Relaxed structures: TaPt

In TaPt, every Pt atom was replaced by Ni or Au. Each began in the structure of TaPt, and the atoms and the lattice relaxed within its symmetry.

TaPt (Cmcm), relaxed in LDA (VASP):
{"group": "Cmcm", "cell": {"a": 2.78, "b": 10.376, "c": 4.461}, "sites": [["Pt", "4c", 0, 0.4205, 0.75], ["Ta", "4c", 0, 0.1572, 0.75]]}

TaPt (Cmcm), relaxed in r2SCAN+rVV10 (our DFT code):
{"group": "Cmcm", "cell": {"a": 2.794, "b": 10.35, "c": 4.551}, "sites": [["Pt", "4c", 0, 0.4176, 0.75], ["Ta", "4c", 0, 0.1549, 0.75]]}

TaPt (Cmcm), relaxed in TM (VASP):
{"group": "Cmcm", "cell": {"a": 2.8, "b": 10.436, "c": 4.483}, "sites": [["Pt", "4c", 0, 0.4213, 0.75], ["Ta", "4c", 0, 0.1579, 0.75]]}

TaPt (Cmcm), relaxed in HSE12s (our DFT code):
{"group": "Cmcm", "cell": {"a": 2.795, "b": 10.305, "c": 4.578}, "sites": [["Pt", "4c", 0, 0.4152, 0.75], ["Ta", "4c", 0, 0.1527, 0.75]]}

TaNi (Cmcm), unstable to distortion according to a learned potential, relaxed in PBEsol (our DFT code):
{"group": "Cmcm", "cell": {"a": 3.001, "b": 9.676, "c": 3.882}, "sites": [["Ni", "4c", 0, 0.4257, 0.75], ["Ta", "4c", 0, 0.1509, 0.75]]}

TaNi (Cmcm), unstable to distortion according to a learned potential, relaxed in LDA (VASP):
{"group": "Cmcm", "cell": {"a": 2.977, "b": 9.638, "c": 3.843}, "sites": [["Ni", "4c", 0, 0.4262, 0.75], ["Ta", "4c", 0, 0.1512, 0.75]]}

TaNi (Cmcm), unstable to distortion according to a learned potential, relaxed in r2SCAN+rVV10 (our DFT code):
{"group": "Cmcm", "cell": {"a": 3.025, "b": 9.652, "c": 3.88}, "sites": [["Ni", "4c", 0, 0.425, 0.75], ["Ta", "4c", 0, 0.1497, 0.75]]}

TaNi (Cmcm), unstable to distortion according to a learned potential, relaxed in TM (VASP):
{"group": "Cmcm", "cell": {"a": 3.001, "b": 9.705, "c": 3.895}, "sites": [["Ni", "4c", 0, 0.4263, 0.75], ["Ta", "4c", 0, 0.1514, 0.75]]}

TaNi (Cmcm), unstable to distortion according to a learned potential, relaxed in HSE06 (our DFT code):
{"group": "Cmcm", "cell": {"a": 3.014, "b": 9.731, "c": 3.884}, "sites": [["Ni", "4c", 0, 0.4261, 0.75], ["Ta", "4c", 0, 0.1495, 0.75]]}

TaNi (Cmcm), unstable to distortion according to a learned potential, relaxed in HSE12s (our DFT code):
{"group": "Cmcm", "cell": {"a": 3.005, "b": 9.754, "c": 3.863}, "sites": [["Ni", "4c", 0, 0.4263, 0.75], ["Ta", "4c", 0, 0.1501, 0.75]]}

TaAu (Cmcm), relaxed in PBEsol (our DFT code):
{"group": "Cmcm", "cell": {"a": 2.73, "b": 11.138, "c": 4.491}, "sites": [["Au", "4c", 0, 0.4308, 0.75], ["Ta", "4c", 0, 0.1754, 0.75]]}

TaAu (Cmcm), relaxed in LDA (VASP):
{"group": "Cmcm", "cell": {"a": 2.711, "b": 11.065, "c": 4.474}, "sites": [["Au", "4c", 0, 0.4308, 0.75], ["Ta", "4c", 0, 0.1751, 0.75]]}

TaAu (Cmcm), relaxed in r2SCAN+rVV10 (our DFT code):
{"group": "Cmcm", "cell": {"a": 2.732, "b": 11.21, "c": 4.496}, "sites": [["Au", "4c", 0, 0.431, 0.75], ["Ta", "4c", 0, 0.1758, 0.75]]}

TaAu (Cmcm), relaxed in TM (VASP):
{"group": "Cmcm", "cell": {"a": 2.74, "b": 11.145, "c": 4.501}, "sites": [["Au", "4c", 0, 0.4314, 0.75], ["Ta", "4c", 0, 0.1756, 0.75]]}

TaAu (Cmcm), relaxed in HSE06 (our DFT code):
{"group": "Cmcm", "cell": {"a": 2.75, "b": 11.35, "c": 4.464}, "sites": [["Au", "4c", 0, 0.4308, 0.75], ["Ta", "4c", 0, 0.1768, 0.75]]}

TaAu (Cmcm), relaxed in HSE12s (our DFT code):
{"group": "Cmcm", "cell": {"a": 2.749, "b": 11.371, "c": 4.458}, "sites": [["Au", "4c", 0, 0.431, 0.75], ["Ta", "4c", 0, 0.1772, 0.75]]}

TaAu (Cmcm), held on the lattice of TaPt, relaxed in r2SCAN (our DFT code):
{"group": "Cmcm", "cell": {"a": 2.802, "b": 10.366, "c": 4.572}, "sites": [["Au", "4c", 0, 0.4303, 0.75], ["Ta", "4c", 0, 0.1697, 0.75]]}

TaAu (Cmcm), held on the lattice of TaPt, relaxed in PBEsol (our DFT code):
{"group": "Cmcm", "cell": {"a": 2.795, "b": 10.41, "c": 4.484}, "sites": [["Au", "4c", 0, 0.4298, 0.75], ["Ta", "4c", 0, 0.17, 0.75]]}

TaAu (Cmcm), held on the lattice of TaPt, relaxed in LDA (VASP):
{"group": "Cmcm", "cell": {"a": 2.78, "b": 10.377, "c": 4.461}, "sites": [["Au", "4c", 0, 0.4297, 0.75], ["Ta", "4c", 0, 0.1699, 0.75]]}

TaAu (Cmcm), held on the lattice of TaPt, relaxed in r2SCAN+rVV10 (our DFT code):
{"group": "Cmcm", "cell": {"a": 2.794, "b": 10.347, "c": 4.552}, "sites": [["Au", "4c", 0, 0.4303, 0.75], ["Ta", "4c", 0, 0.1697, 0.75]]}

TaAu (Cmcm), held on the lattice of TaPt, relaxed in TM (VASP):
{"group": "Cmcm", "cell": {"a": 2.8, "b": 10.436, "c": 4.483}, "sites": [["Au", "4c", 0, 0.4304, 0.75], ["Ta", "4c", 0, 0.1706, 0.75]]}

TaAu (Cmcm), held on the lattice of TaPt, relaxed in HSE06 (our DFT code):
{"group": "Cmcm", "cell": {"a": 2.799, "b": 10.315, "c": 4.581}, "sites": [["Au", "4c", 0, 0.4307, 0.75], ["Ta", "4c", 0, 0.1695, 0.75]]}

TaAu (Cmcm), held on the lattice of TaPt, relaxed in HSE12s (our DFT code):
{"group": "Cmcm", "cell": {"a": 2.795, "b": 10.305, "c": 4.578}, "sites": [["Au", "4c", 0, 0.431, 0.75], ["Ta", "4c", 0, 0.1698, 0.75]]}
